Relaxed structures: Pb4SnSe2Te3

In Pb4SnSe2Te3, a fraction x of the Pb atoms was replaced by Cd. Every composition used one cell of 20 atoms with 8 of these sites, and the atoms and the lattice relaxed.

Pb4SnSe2Te3 (Imm2), relaxed in r2SCAN (VASP):
{"group": "Imm2", "cell": {"a": 4.488, "b": 6.397, "c": 22.505}, "sites": [["Pb", "2a", 0, 0, 0.2065], ["Pb", "2a", 0, 0, 0.5985], ["Pb", "2a", 0, 0, 0.807], ["Pb", "2a", 0, 0, 0.9948], ["Se", "2b", 0, 0.5, 0.3997], ["Se", "2b", 0, 0.5, 0.8032], ["Sn", "2a", 0, 0, 0.3932], ["Te", "2b", 0, 0.5, 0.2025], ["Te", "2b", 0, 0.5, 0.6008], ["Te", "2b", 0, 0.5, 0.9937]]}

Cd3Pb5Sn2Se4Te6 (C2), unstable to distortion according to a learned potential, relaxed in PBEsol (VASP):
{"group": "C2", "cell": {"a": 7.515, "b": 21.844, "c": 7.514, "beta": 109.22}, "sites": [["Cd", "2a", 0, 0.9432, 0], ["Cd", "2b", 0, 0.2563, 0.5], ["Cd", "2b", 0, 0.6471, 0.5], ["Pb", "2a", 0, 0.1511, 0], ["Pb", "2a", 0, 0.5466, 0], ["Pb", "2a", 0, 0.7569, 0], ["Pb", "2b", 0, 0.0433, 0.5], ["Pb", "2b", 0, 0.4431, 0.5], ["Se", "4c", 0.2425, 0.8528, 0.2422], ["Se", "4c", 0.2447, 0.947, 0.7623], ["Sn", "2a", 0, 0.3545, 0], ["Sn", "2b", 0, 0.8576, 0.5], ["Te", "4c", 0.2449, 0.0451, 0.2445], ["Te", "4c", 0.2452, 0.6532, 0.2693], ["Te", "4c", 0.2453, 0.252, 0.2719]]}

Cd5Pb3Sn2Se4Te6 (C2), unstable to distortion according to a learned potential, relaxed in PBEsol (VASP):
{"group": "C2", "cell": {"a": 7.448, "b": 21.298, "c": 7.455, "beta": 109.63}, "sites": [["Cd", "2a", 0, 0.5466, 0], ["Cd", "2a", 0, 0.749, 0], ["Cd", "2b", 0, 0.0462, 0.5], ["Cd", "2b", 0, 0.2524, 0.5], ["Cd", "2b", 0, 0.4386, 0.5], ["Pb", "2a", 0, 0.147, 0], ["Pb", "2a", 0, 0.9393, 0], ["Pb", "2b", 0, 0.652, 0.5], ["Se", "4c", 0.2291, 0.3462, 0.7294], ["Se", "4c", 0.2488, 0.4575, 0.2578], ["Sn", "2a", 0, 0.3619, 0], ["Sn", "2b", 0, 0.861, 0.5], ["Te", "4c", 0.2356, 0.541, 0.7448], ["Te", "4c", 0.2413, 0.1503, 0.7414], ["Te", "4c", 0.2427, 0.7581, 0.7647]]}

Cd3PbSnSe2Te3 (C2), unstable to distortion according to a learned potential, relaxed in PBEsol (VASP):
{"group": "C2", "cell": {"a": 7.361, "b": 21.251, "c": 7.352, "beta": 109.46}, "sites": [["Cd", "2a", 0, 0.147, 0], ["Cd", "2a", 0, 0.7557, 0], ["Cd", "2a", 0, 0.9386, 0], ["Cd", "2b", 0, 0.0471, 0.5], ["Cd", "2b", 0, 0.2594, 0.5], ["Cd", "2b", 0, 0.4427, 0.5], ["Pb", "2a", 0, 0.548, 0], ["Pb", "2b", 0, 0.6466, 0.5], ["Se", "4c", 0.2455, 0.9507, 0.7406], ["Se", "4c", 0.248, 0.3519, 0.7481], ["Sn", "2a", 0, 0.3602, 0], ["Sn", "2b", 0, 0.8555, 0.5], ["Te", "4c", 0.2304, 0.0395, 0.2497], ["Te", "4c", 0.2317, 0.1558, 0.7498], ["Te", "4c", 0.2458, 0.2517, 0.2405]]}

Cd4SnSe2Te3 (C2), relaxed in r2SCAN (VASP):
{"group": "C2", "cell": {"a": 7.318, "b": 21.15, "c": 4.245, "beta": 125.43}, "sites": [["Cd", "2b", 0, 0.2974, 0.5], ["Cd", "2b", 0, 0.5044, 0.5], ["Cd", "2b", 0, 0.6938, 0.5], ["Cd", "2b", 0, 0.8969, 0.5], ["Se", "2a", 0, 0.2021, 0], ["Se", "2a", 0, 0.6027, 0], ["Sn", "2b", 0, 0.1076, 0.5], ["Te", "2a", 0, 0, 0], ["Te", "2a", 0, 0.4004, 0], ["Te", "2a", 0, 0.7947, 0]]}

Cd4SnSe2Te3 (C2), relaxed in PBEsol (VASP):
{"group": "C2", "cell": {"a": 7.232, "b": 20.889, "c": 4.194, "beta": 125.43}, "sites": [["Cd", "2b", 0, 0.298, 0.5], ["Cd", "2b", 0, 0.5049, 0.5], ["Cd", "2b", 0, 0.6936, 0.5], ["Cd", "2b", 0, 0.8963, 0.5], ["Se", "2a", 0, 0.2024, 0], ["Se", "2a", 0, 0.6023, 0], ["Sn", "2b", 0, 0.1074, 0.5], ["Te", "2a", 0, 0.4005, 0], ["Te", "2a", 0, 0.7947, 0], ["Te", "2a", 0, 0.9999, 0]]}
